Relaxed structures: HfAgF6

The Ag and Hf atoms of HfAgF6 were arranged in different patterns on the sites that they share. All patterns used one cell of 16 atoms with 4 of these sites, and the atoms and the lattice relaxed.

HfAgF6 (I4/mmm), relaxed in PBEsol (VASP):
{"group": "I4/mmm", "cell": {"a": 5.893, "c": 8.377}, "sites": [["Ag", "2a", 0, 0, 0], ["F", "4e", 0, 0, 0.2634], ["F", "8h", 0.2383, 0.2383, 0.5], ["Hf", "2b", 0, 0, 0.5]]}

HfAgF6 (P4/mmm), P4/mmm order with 67% unlike pairs, relaxed in PBEsol (VASP):
{"group": "P4/mmm", "cell": {"a": 6.007, "c": 4.072}, "sites": [["Ag", "1a", 0, 0, 0], ["F", "1b", 0, 0, 0.5], ["F", "1d", 0.5, 0.5, 0.5], ["F", "4j", 0.2689, 0.2689, 0], ["Hf", "1c", 0.5, 0.5, 0]]}

HfAgF6 (P4/mmm), P4/mmm order with 33% unlike pairs, relaxed in PBEsol (VASP):
{"group": "P4/mmm", "cell": {"a": 4.097, "c": 9.373}, "sites": [["Ag", "1b", 0, 0, 0.5], ["F", "2e", 0, 0.5, 0.5], ["F", "2f", 0, 0.5, 0], ["F", "2g", 0, 0, 0.2032], ["Hf", "1a", 0, 0, 0]]}
